Relaxed structures: SrSnO3

In SrSnO3, one Sn atom in 6 was replaced by In or Bi. All runs used one cell of 30 atoms, in which the atoms and the lattice relaxed.

In substituting for Sn in SrSnO3 (Imma), 1 in 6, spin-polarized, relaxed in PBEsol (VASP):
{"group": "C2/m", "cell": {"a": 9.962, "b": 17.204, "c": 5.801, "beta": 125.57}, "sites": [["In", "2c", 0, 0, 0.5], ["O", "4i", 0.2422, 0.5, 0.3256], ["O", "8j", 0.045, 0.086, 0.8013], ["O", "8j", 0.0457, 0.251, 0.7962], ["O", "8j", 0.0474, 0.4163, 0.7958], ["O", "8j", 0.2487, 0.3308, 0.6675], ["Sn", "2b", 0, 0.5, 0], ["Sn", "4g", 0, 0.1683, 0], ["Sn", "4h", 0, 0.3336, 0.5], ["Sr", "4i", 0.2452, 0, 0.2355], ["Sr", "8j", 0.2477, 0.1654, 0.757]]}

Bi substituting for Sn in SrSnO3 (Imma), 1 in 6, relaxed in PBEsol (VASP):
{"group": "C2/m", "cell": {"a": 10.004, "b": 17.333, "c": 5.824, "beta": 125.49}, "sites": [["Bi", "2c", 0, 0, 0.5], ["O", "4i", 0.2408, 0.5, 0.3314], ["O", "8j", 0.0452, 0.251, 0.7949], ["O", "8j", 0.0474, 0.4165, 0.7969], ["O", "8j", 0.0515, 0.0864, 0.8107], ["O", "8j", 0.249, 0.3307, 0.6665], ["Sn", "2b", 0, 0.5, 0], ["Sn", "4g", 0, 0.1696, 0], ["Sn", "4h", 0, 0.334, 0.5], ["Sr", "4i", 0.2457, 0.5, 0.7592], ["Sr", "8j", 0.2476, 0.3307, 0.2374]]}
